Orthorhombic W2MnCr3 from first principles

W2MnCr3 was modelled from WCr2 (I4/mmm) by replacing 25% of the Cr by Mo in an ordered pattern, then replacing Mo by Mn.

Method
We optimised the atoms and lattice with plane-wave r2SCAN in our DFT code, keeping the symmetry. For comparison we relaxed it with the hybrid HSE06 (our DFT code), PBEsol (our DFT code) and the machine-learned potential MACE-MPA-0.

Computing times, on virtual CPUs of a shared AMD EPYC server
Method | k-points | One run
r2SCAN (our DFT code) | 9×9×9 | 64 s on 1 CPU
PBEsol (our DFT code) | 9×9×9 | 50 s on 1 CPU
r2SCAN+rVV10 (our DFT code) | 9×9×9 | 45 s on 1 CPU
MS1 (VASP) | 9×9×9 | not given
HSE06 (our DFT code) | 7×7×7 | 57 s on 4 CPUs
HSEsol (our DFT code) | 7×7×7 | 47 s on 4 CPUs
MACE-MPA-0 | n/a | under 1 s on 1 CPU
One run is the wall time to compute the 6-atom cell from scratch, at fixed geometry with those k-points, plus any analysis of its bands, orbitals and charges, which differs between methods.

The properties listed below are for a state with no moment on Cr or Mn. The formation energy's elemental references include antiferromagnetic fcc Mn. HSE06 tends to make a metal's bands too wide and its moments too large, so a GGA is often nearer to measurement. The density of states is a broadened average over interpolated bands, and can be 20% or more from the value at the Fermi level itself.

Properties
Property | Method and value
Formation energy (eV/atom) | r2SCAN gives 0.287, HSE06 gives 0.891, PBEsol gives 0.091, MACE-MPA-0 gives 0.077
Volume per atom (Å³) | r2SCAN gives 12.83, HSE06 gives 12.70, PBEsol gives 12.64, MACE-MPA-0 gives 13.29
Bulk modulus (GPa) | PBEsol gives 292, MACE-MPA-0 gives 254
Density of states at E_F (states/eV per atom) | r2SCAN gives 0.82, HSE06 gives 0.55, PBEsol gives 0.95
Shear modulus (GPa) | PBEsol gives 122, MACE-MPA-0 gives 100
Debye temperature from elasticity (K) | PBEsol gives 443, MACE-MPA-0 gives 406

It has no band gap in r2SCAN, and the states at the Fermi level are mainly Cr d and Mn d. It has none in HSE06 or HSEsol either.

Stability
At 0 K, r2SCAN finds no imaginary vibration at the zone centre. In r2SCAN it is unstable against its elements.

Structure
The crystal is orthorhombic (Amm2). Its primitive cell in fractional coordinates:
a, b, c = 4.181, 4.18, 4.875 Å; α, β, γ = 115.38°, 90°, 90°
Mn 0 0.3306 0.6612
Cr 0.5 0.8271 0.6541
Cr 0.5 0.1699 0.3398
Cr 0 0.6721 0.3442
W 0 0.0014 0.0029
W 0.5 0.4989 0.9977